Relaxed structures: SnSTe

In SnSTe, one S atom in 8 (site 1 of 2) was replaced by N, Cl or As. All runs used one cell of 24 atoms, in which the atoms and the lattice relaxed.

SnSTe (P3m1), relaxed in PBE+D3(BJ) (VASP):
{"group": "P3m1", "cell": {"a": 3.865, "c": 12.284}, "sites": [["S", "1a", 0, 0, 0.7459], ["S", "1b", "1/3", "2/3", 0.5133], ["Sn", "1a", 0, 0, 0.1208], ["Sn", "1c", "2/3", "1/3", 0.6294], ["Te", "1b", "1/3", "2/3", 0.9673], ["Te", "1c", "2/3", "1/3", 0.2733]]}

N substituting for S (site 1 of 2) in SnSTe (P3m1), 1 in 8, relaxed in PBE+D3(BJ) (VASP):
{"group": "P3m1", "cell": {"a": 7.63, "c": 12.079}, "sites": [["N", "1a", 0, 0, 0.2948], ["S", "1c", "2/3", "1/3", 0.4714], ["S", "3d", 0.0072, 0.5036, 0.2473], ["S", "3d", 0.1704, 0.3407, 0.4903], ["Sn", "1a", 0, 0, 0.8606], ["Sn", "1b", "1/3", "2/3", 0.3699], ["Sn", "3d", 0, 0.5, 0.8861], ["Sn", "3d", 0.3081, 0.1541, 0.363], ["Te", "1b", "1/3", "2/3", 0.728], ["Te", "1c", "2/3", "1/3", 0.0431], ["Te", "3d", 0.155, 0.31, 0.0376], ["Te", "3d", 0.3523, 0.1762, 0.7198]]}

Cl substituting for S (site 1 of 2) in SnSTe (P3m1), 1 in 8, relaxed in PBE+D3(BJ) (VASP):
{"group": "P3m1", "cell": {"a": 7.795, "c": 12.278}, "sites": [["Cl", "1a", 0, 0, 0.2494], ["S", "1c", "2/3", "1/3", 0.4977], ["S", "3d", 0.1658, 0.3316, 0.4847], ["S", "3d", 0.5012, 0.0024, 0.2534], ["Sn", "1a", 0, 0, 0.8825], ["Sn", "1b", "1/3", "2/3", 0.3674], ["Sn", "3d", 0.3482, 0.1741, 0.3773], ["Sn", "3d", 0.5001, 0.0001, 0.8766], ["Te", "1b", "1/3", "2/3", 0.7243], ["Te", "1c", "2/3", "1/3", 0.0297], ["Te", "3d", 0.1692, 0.3385, 0.0308], ["Te", "3d", 0.329, 0.1645, 0.7269]]}

As substituting for S (site 1 of 2) in SnSTe (P3m1), 1 in 8, relaxed in PBE+D3(BJ) (VASP):
{"group": "P3m1", "cell": {"a": 7.781, "c": 11.961}, "sites": [["As", "1a", 0, 0, 0.2279], ["S", "1c", "2/3", "1/3", 0.482], ["S", "3d", 0.0057, 0.5028, 0.2515], ["S", "3d", 0.1684, 0.3368, 0.4906], ["Sn", "1a", 0, 0, 0.8861], ["Sn", "1b", "1/3", "2/3", 0.3738], ["Sn", "3d", 0.3317, 0.1658, 0.3655], ["Sn", "3d", 0.5004, 0.0009, 0.8796], ["Te", "1b", "1/3", "2/3", 0.7214], ["Te", "1c", "2/3", "1/3", 0.0384], ["Te", "3d", 0.1683, 0.3367, 0.0431], ["Te", "3d", 0.3286, 0.1643, 0.7265]]}
